Relaxed structures: TaNbO5

One point defect at a time was put into TaNbO5: Nb-on-Ta antisite; H interstitial. The perfect cell has 28 atoms. Its lattice was held, and the atoms relaxed.

A neutral Nb-on-Ta antisite in TaNbO5 (Pm), 28-atom cell, relaxed in PBE (VASP):
28
Lattice="0 -7.763 0 2.0159 3.8815 6.5731 -7.7331 -3.8815 0.0231" pbc="T T T"
O -4.826 -7.763 0.896
O -0.952 -7.763 0.858
O -4.836 -3.881 0.88
O -0.96 -3.881 0.874
Ta -2.894 -7.763 1.347
Ta -2.913 -3.881 1.348
O -6.746 -9.715 1.375
Ta -6.765 -7.763 1.362
O -6.746 -5.811 1.375
O -2.872 -5.822 1.381
Nb -6.771 -3.881 1.393
O -2.872 -1.941 1.381
O -2.891 -7.763 3.298
O -2.924 -3.881 3.301
O 0.952 -3.881 3.282
O 0.95 0 3.294
Nb -2.85 -3.881 5.175
Nb 1.021 -3.881 5.166
O 1.102 -1.939 5.248
Nb -2.867 0 5.176
Nb 1.009 0 5.183
O 1.102 1.939 5.248
O -2.757 -5.821 5.27
O -2.757 -1.942 5.27
O -0.877 -3.881 5.738
O -4.747 0 5.708
O -0.876 0 5.744
O -4.743 -3.881 5.755

A neutral H interstitial in TaNbO5 (Pm), 28-atom cell, spin-polarized, relaxed in PBE (VASP):
29
Lattice="0 -7.763 0 2.0159 3.8815 6.5731 -7.7331 -3.8815 0.0231" pbc="T T T"
O -4.829 -7.765 0.888
O -0.963 -7.762 0.863
O -4.829 -3.88 0.888
O -0.963 -3.882 0.863
Ta -2.896 -7.762 1.346
Ta -2.896 -3.882 1.346
O -6.762 -9.704 1.383
Ta -6.767 -7.762 1.356
O -6.754 -5.822 1.383
O -2.888 -5.822 1.376
Ta -6.767 -3.882 1.356
O -2.878 -1.941 1.381
O -2.87 -7.751 3.3
O -2.87 -3.893 3.3
O 0.941 -3.875 3.285
H -4.804 -1.941 3.313
O 0.941 -0.006 3.285
Nb -2.849 -3.882 5.174
Nb 1.013 -3.881 5.16
Nb -2.849 0.001 5.174
Nb 1.013 -0.001 5.16
O -2.77 -5.822 5.28
O -2.763 -1.941 5.274
O 1.099 -1.941 5.255
O 1.086 1.941 5.26
O -4.746 -3.88 5.741
O -0.88 -3.88 5.738
O -4.746 -0.002 5.741
O -0.88 -0.001 5.738
